Relaxed structures: BiSbSe3

In BiSbSe3, every Se atom was replaced by S or Te. Each began in the structure of BiSbSe3, and the atoms and the lattice relaxed within its symmetry.

BiSbS3 (Cm), held on the lattice of BiSbSe3, relaxed in PBE+D3(BJ) (VASP):
{"group": "Cm", "cell": {"a": 14.607, "b": 4.003, "c": 9.167, "beta": 93.88}, "sites": [["Bi", "2a", 0.0219, 0, 0.8006], ["Bi", "2a", 0.233, 0, 0.1974], ["S", "2a", 0.0516, 0.5, 0.3316], ["S", "2a", 0.1495, 0.5, 0.996], ["S", "2a", 0.1756, 0, 0.6635], ["S", "2a", 0.3343, 0.5, 0.3471], ["S", "2a", 0.3533, 0, 0.0022], ["S", "2a", 0.443, 0, 0.6547], ["Sb", "2a", 0.2664, 0.5, 0.8095], ["Sb", "2a", 0.4714, 0.5, 0.1973]]}
